Tetragonal BaLi2GeS4 from first principles

BaLi2GeS4 was built from BaAg2GeS4 (I-42m) by replacing Ag by Na, then replacing Na by Li.

How was it computed?
We optimised the atoms and lattice with plane-wave PBE in our DFT code, keeping the symmetry. We then ran G0W0@PBE (VASP) on the result. For comparison we relaxed it with the machine-learned potential MACE-MPA-0.

Computing times, on virtual CPUs of a shared Intel Xeon (Granite Rapids) server
Method | k-points | One run
PBE (our DFT code) | 5×5×5 | 13 s on 1 CPU
r2SCAN (our DFT code) | 5×5×5 | 25 s on 1 CPU
G0W0@PBE (VASP) | 2×2×2 | not given
MACE-MPA-0 | n/a | under 1 s on 1 CPU
One run is the wall time to compute the 8-atom cell from scratch, at fixed geometry with those k-points, plus any analysis of its bands, orbitals and charges, which differs between methods.

The G0W0@PBE gap is rough, as its k-mesh is coarse. The formation energy's elemental references include the S8 molecule.

Where are the atoms?
The crystal is tetragonal (I-42m). Its primitive cell in POSCAR format:
BaLi2GeS4
1.0
-3.3382 3.3382 4.1097
3.3382 -3.3382 4.1097
3.3382 3.3382 -4.1097
S Ge Li Ba
4 1 2 1
Direct
0.1477 0.1477 0.6147
0.8523 0.4671 0
0.4671 0.8523 0
0.5329 0.5329 0.3853
0.5 0.5 0
0.25 0.75 0.5
0.75 0.25 0.5
0 0 0

What is known of its stability?
At 0 K, PBE finds no imaginary vibration at the zone centre.

What does the calculation predict?
Property | Method and value
Band gap (eV) | PBE gives 2.13, G0W0@PBE gives 3.67
Formation energy (eV/atom) | PBE gives −1.284, MACE-MPA-0 gives −1.254
Volume per atom (Å³) | PBE gives 22.90, MACE-MPA-0 gives 23.08
Mean static permittivity | PBE gives 9.5
Bulk modulus (GPa) | PBE gives 39, MACE-MPA-0 gives 42
Harmonic-mean electron mass (m_e) | PBE gives 0.459

In PBE the gap is direct.

What has been measured?
The measured band gap is 3.66 eV (quoted by Chen et al., 2018), while G0W0@PBE gives 3.67 eV.